Relaxed structures: Sn3Ge3Si2

In Sn3Ge3Si2, every Si atom was replaced by C or Pb. Each began in the structure of Sn3Ge3Si2, and the atoms and the lattice relaxed within its symmetry.

Sn3Ge3C2 (R3m), unstable to distortion according to a learned potential, relaxed in r2SCAN (VASP):
{"group": "R3m", "cell": {"a": 3.21, "c": 52.362}, "sites": [["C", "3a", 0, 0, 0.0167], ["C", "3a", 0, 0, 0.4226], ["Ge", "3a", 0, 0, 0.1889], ["Ge", "3a", 0, 0, 0.6958], ["Ge", "3a", 0, 0, 0.7436], ["Sn", "3a", 0, 0, 0.2431], ["Sn", "3a", 0, 0, 0.4656], ["Sn", "3a", 0, 0, 0.9738]]}

Sn3Ge3C2 (R3m), unstable to distortion according to a learned potential, relaxed in PBEsol (VASP):
{"group": "R3m", "cell": {"a": 3.212, "c": 50.218}, "sites": [["C", "3a", 0, 0, 0.0159], ["C", "3a", 0, 0, 0.4237], ["Ge", "3a", 0, 0, 0.1872], ["Ge", "3a", 0, 0, 0.6949], ["Ge", "3a", 0, 0, 0.7449], ["Sn", "3a", 0, 0, 0.2435], ["Sn", "3a", 0, 0, 0.4694], ["Sn", "3a", 0, 0, 0.9705]]}
